Relaxed structures: MnGa

Films of MnGa with (110) faces were cut to different thicknesses. Each has the bulk's composition, and bare surfaces. Indices refer to the conventional cell of the ordered crystal (P4/mmm). On the cubic axes of the simpler crystal in which Mn and Ga aren't told apart, (110) is of the type {100}. The in-plane lattice was held at the bulk's, and all atoms relaxed.

The (110) surface of MnGa (P4/mmm), 11.5 Å film, spin-polarized, relaxed in PBE (GPAW):
12
Lattice="3.6554 0 0 0 3.8416 0 0 0 22.5787" pbc="T T F"
Ga 0 1.921 6.288
Mn 1.828 0 6.49
Ga 0 0 8.349
Mn 1.828 1.921 8.434
Mn 1.828 0 10.342
Ga 0 1.921 10.316
Mn 1.828 1.921 12.237
Ga 0 0 12.263
Mn 1.828 0 14.145
Ga 0 1.921 14.229
Mn 1.828 1.921 16.088
Ga 0 0 16.29

The (110) surface of MnGa (P4/mmm), 15.3 Å film, spin-polarized, relaxed in PBE (GPAW):
16
Lattice="3.6554 0 0 0 3.8416 0 0 0 26.4102" pbc="T T F"
Ga 0 1.921 6.283
Mn 1.828 0 6.482
Ga 0 0 8.34
Mn 1.828 1.921 8.432
Mn 1.828 0 10.334
Ga 0 1.921 10.31
Ga 0 0 12.246
Mn 1.828 1.921 12.241
Mn 1.828 0 14.169
Ga 0 1.921 14.164
Ga 0 0 16.1
Mn 1.828 1.921 16.076
Mn 1.828 0 17.978
Ga 0 1.921 18.07
Mn 1.828 1.921 19.928
Ga 0 0 20.127
